Relaxed structures: MnFe2Pd4Ni5

The amount of Co in MnFe2Pd4Ni5 was varied, by putting it in place of one Ni atom (next to 4 Fe, 4 Ni and 4 Pd) in cells of 48, 24 and 12 atoms. In each cell the atoms and the lattice relaxed.

Co substituting for Ni (next to 4 Fe, 4 Ni and 4 Pd) in MnFe2Pd4Ni5 (Pmm2), 5% Co, spin-polarized, relaxed in PBEsol:
{"group": "Fmm2", "cell": {"a": 7.33, "b": 14.531, "c": 22.134}, "sites": [["Co", "4a", 0, 0, 0.2095], ["Fe", "16e", 0.2482, 0.1243, 0.2101], ["Fe", "16e", 0.25, 0.125, 0.5411], ["Mn", "16e", 0.2497, 0.125, 0.8731], ["Ni", "4a", 0, 0, 0.3732], ["Ni", "4a", 0, 0, 0.7095], ["Ni", "4a", 0, 0, 0.8731], ["Ni", "8b", 0.25, 0.25, 0.2894], ["Ni", "8b", 0.25, 0.25, 0.4565], ["Ni", "8c", 0, 0.1249, 0.6297], ["Ni", "8c", 0, 0.125, 0.1298], ["Ni", "8c", 0, 0.2496, 0.8732], ["Ni", "8c", 0, 0.2499, 0.2095], ["Ni", "8d", 0.2498, 0, 0.7892], ["Ni", "8d", 0.25, 0, 0.4564], ["Pd", "4a", 0, 0, 0.0425], ["Pd", "4a", 0, 0, 0.5423], ["Pd", "8b", 0.25, 0.25, 0.1294], ["Pd", "8c", 0, 0.1249, 0.9552], ["Pd", "8c", 0, 0.1249, 0.7904], ["Pd", "8c", 0, 0.1251, 0.455], ["Pd", "8c", 0, 0.1252, 0.2908], ["Pd", "8c", 0, 0.2499, 0.5426], ["Pd", "8d", 0.2495, 0, 0.6291]]}

Co substituting for Ni (next to 4 Fe, 4 Ni and 4 Pd) in MnFe2Pd4Ni5 (Pmm2), 10% Co, spin-polarized, relaxed in PBEsol:
24
Lattice="3.6272 -3.6601 0 3.6272 3.6601 0 -3.6272 0 11.0926" pbc="T T T"
Ni 1.814 -1.83 0.034
Mn 0 0 0.041
Mn 3.627 0 0.041
Ni 1.814 1.83 0.042
Pd 3.624 -1.83 1.869
Ni 1.814 -0.003 1.899
Ni 5.441 0.003 1.899
Pd 3.631 1.83 1.869
Ni 1.814 -1.83 3.67
Fe 0 0 3.657
Fe 3.627 0 3.657
Co 1.814 1.83 3.674
Ni 3.626 -1.83 5.442
Ni 3.628 1.83 5.442
Pd 1.814 -0.003 5.455
Pd 5.441 0.003 5.455
Pd 1.814 -1.83 7.384
Fe 0 0 7.404
Fe 3.627 0 7.404
Pd 1.814 1.83 7.379
Pd 0.001 -1.83 9.316
Ni -1.814 -0.001 9.288
Ni 1.814 0.001 9.288
Pd -0.001 1.83 9.316

Co substituting for Ni (next to 4 Fe, 4 Ni and 4 Pd) in MnFe2Pd4Ni5 (Pmm2), 20% Co, spin-polarized, relaxed in PBEsol:
12
Lattice="-3.6246 0 0 0 -3.6589 0 0 0 11.1109" pbc="T T T"
Ni -1.812 -1.829 0.031
Mn 0 0 0.043
Pd 0 -1.829 1.871
Ni -1.812 0 1.909
Co -1.812 -1.829 3.679
Fe 0 0 3.661
Ni 0 -1.829 5.446
Pd -1.812 0 5.467
Pd -1.812 -1.829 7.398
Fe 0 0 7.415
Pd 0 -1.829 9.331
Ni -1.812 0 9.303
